Relaxed structures: HfTiMoN3

In HfTiMoN3, every Ti atom was replaced by Zr or Ru. Each began in the structure of HfTiMoN3, and the atoms and the lattice relaxed within its symmetry.

HfRuMoN3 (I4mm), held on the lattice of HfTiMoN3, relaxed in PBEsol (VASP):
{"group": "I4mm", "cell": {"a": 3.071, "c": 13.124}, "sites": [["Hf", "2a", 0, 0, 0.6602], ["Mo", "2a", 0, 0, 0.3531], ["N", "2a", 0, 0, 0.1682], ["N", "2a", 0, 0, 0.5014], ["N", "2a", 0, 0, 0.8304], ["Ru", "2a", 0, 0, 0.9867]]}
